Ti2AuAg (Pmma)

Ti2AuAg was built from Zr2AuAg (Pmma) by replacing Zr by Ti.

How was it computed?
r2SCAN: meta-GGA DFT (VASP), gave the structure
PBEsol: plane-wave DFT (VASP), relaxed for itself
PET-OMAD-S: machine-learned potential, relaxed for itself

Computing times, on virtual CPUs of a shared AMD EPYC server
Method | k-points | One run
r2SCAN (VASP) | 8×8×6 | not given
r2SCAN (GPAW) | 8×8×6 | 6.3 min on 8 CPUs
PBEsol (VASP) | 8×8×6 | not given
PET-OMAD-S | n/a | under 1 s on 1 CPU
One run is the wall time to compute the 8-atom cell from scratch, at fixed geometry with those k-points, plus any analysis of its bands, orbitals and charges, which differs between methods.

The density of states is a broadened average over interpolated bands, and can be 20% or more from the value at the Fermi level itself.

What does the calculation predict?
Method | Formation energy (eV/atom) | Volume per atom (Å³) | Bulk modulus (GPa) | Density of states at E_F (states/eV per atom)
r2SCAN | −0.277 | 16.83 | n/a | 0.52
PBEsol | −0.284 | 16.35 | n/a | 0.55
PET-OMAD-S | −0.285 | 16.38 | 138 | n/a

It has no band gap in r2SCAN, and the states at the Fermi level are mainly Ti d.

What is known of its stability?
At 0 K, PET-OMAD-S finds no imaginary vibration in a supercell of 64 atoms.

Where are the atoms?
The crystal is orthorhombic (Pmma). Its primitive cell in POSCAR format:
Ti2AuAg
1.0
4.6396 0 0
0 4.6394 0
0 0 6.2549
Ti Ag Au
4 2 2
Direct
0.25 0 0.1282
0.75 0 0.8718
0.25 0.5 0.8659
0.75 0.5 0.1341
0.25 0 0.627
0.75 0 0.373
0.25 0.5 0.3594
0.75 0.5 0.6406